FeTe3 (P21/m)

FeTe3 was modelled from TiTe3 (P21/m) by replacing Ti by Fe.

How was it computed?
VASP relaxed the cell in rev-vdW-DF2, with PBE PAW potentials (Fe, Te), a 500 eV cutoff, Gaussian smearing of 0.1 eV. That geometry also served for the hybrid HSE06 (VASP) and MS1 (VASP).

Computing times, on virtual CPUs of a shared Intel Xeon server
Method | k-points | One run
rev-vdW-DF2 (VASP) | 7×10×4 | not given
MS1 (VASP) | 7×10×4 | not given
M06-SX (VASP) | 4×6×2 | not given
HSE06 (VASP) | 6×8×4 | not given
PBEsol+DMFT (w2dynamics) | 10×6×4 | 8.7 min on 8 CPUs
One run is the wall time to compute the 8-atom cell from scratch, at fixed geometry with those k-points, plus any analysis of its bands, orbitals and charges, which differs between methods. HSE06 (VASP) takes its exact exchange from every second k-point along each axis. DMFT's k-points and times are for primitive cells, which can have fewer atoms, and one run covers its bands and all the iterations of its loop.

The cell's proportions changed by 28% as it relaxed. The properties listed below are for a state with no moment on Fe. HSE06 tends to make a metal's bands too wide and its moments too large, so a GGA is often nearer to measurement. MS1 is a meta-GGA “made simple”, with one fitted parameter. The density of states is a broadened average over interpolated bands, and can be 20% or more from the value at the Fermi level itself.

What does the calculation predict?
Property | Method and value
Formation energy (eV/atom) | rev-vdW-DF2 gives 0.027
Volume per atom (Å³) | rev-vdW-DF2 gives 24.73
Density of states at E_F (states/eV per atom) | rev-vdW-DF2 gives 0.70, HSE06 gives 0.28, MS1 gives 0.48

It has no band gap in rev-vdW-DF2, and the states at the Fermi level are mainly Fe d and Te p. It has none in HSE06 either. Dynamical mean-field theory (PBEsol+DMFT in w2dynamics; U = 6.6 eV and J = 0.82 eV on Fe d; a static U of 2 eV on Te p) describes the paramagnet at 600 K. Such results depend on U and J, and some true Mott insulators stay metals. The paramagnet is a Fermi liquid. It has a mass enhancement of 1.5 and no large unscreened d moment.

What is known of its stability?
In rev-vdW-DF2 it is unstable against its elements.

Where are the atoms?
The crystal is monoclinic (P21/m). Its primitive cell in POSCAR format:
FeTe3
1.0
6.2089 0 -0.6362
0 3.5259 0
-2.5699 0 9.301
Fe Te
2 6
Direct
0.2654 0.75 0.3173
0.7346 0.25 0.6827
0.0675 0.75 0.8103
0.9325 0.25 0.1897
0.6218 0.75 0.8462
0.3782 0.25 0.1538
0.7065 0.75 0.4764
0.2935 0.25 0.5236